Crystal record: LiLaMoO4 (P4/nmm)

This crystal was modelled from LiLaTiO4 (P4/nmm) by replacing Ti by Mo.

Method
The geometry is from PBEsol (420 eV cutoff) under symmetry constraints. Single-point runs followed with the hybrid HSE06. Values from the machine-learned potential CHGNet 0.3.0 follow a separate relaxation.

Computing times, on virtual CPUs of a shared Intel Xeon (Granite Rapids) server
Method | k-points | One run
PBEsol | 8×8×3 | 79 s on 2 CPUs
r2SCAN | 8×8×3 | 2.6 min on 2 CPUs
HSE06 | 5×5×2 | 8.8 min on 2 CPUs
CHGNet 0.3.0 | n/a | under 1 s on 1 CPU
One run is the wall time to compute the 14-atom cell from scratch, at fixed geometry with those k-points, plus any analysis of its bands, orbitals and charges, which differs between methods.

Bulk LiLaMoO4 was computed with parallel spins. At its relaxed geometry under PBEsol, the lower of two antiparallel starts ends within 15 meV per magnetic atom, so the true order is left open.

Properties
Property | Method and value
Formation energy (eV/atom) | PBEsol gives −2.480
Spin moment per atom (μB) | PBEsol gives 0.18, HSE06 gives 0.23
Volume per atom (Å³) | PBEsol gives 12.28, CHGNet 0.3.0 gives 13.34
Bulk modulus (GPa) | CHGNet 0.3.0 gives 69

It has no band gap in PBEsol, and the states at the Fermi level are mainly Mo d and O p.

Stability
At 0 K, PBEsol finds no imaginary vibration at the zone centre, though CHGNet 0.3.0 finds it unstable, with imaginary vibration at the zone centre (down to 48i cm⁻¹).

Structure
The crystal is tetragonal (P4/nmm). Its primitive cell in extended XYZ format, in Å:
14
Lattice="3.9628 0 0 0 3.9628 0 0 0 10.9484" pbc="T T T"
Li 1.981 1.981 5.474
Li 0 0 5.474
O 0 1.981 10.041
O 1.981 0 0.907
O 0 1.981 5.987
O 1.981 0 4.962
O 0 0 8.014
O 1.981 1.981 8.014
O 1.981 1.981 2.934
O 0 0 2.934
Mo 0 1.981 7.855
Mo 1.981 0 3.093
La 0 1.981 1.418
La 1.981 0 9.531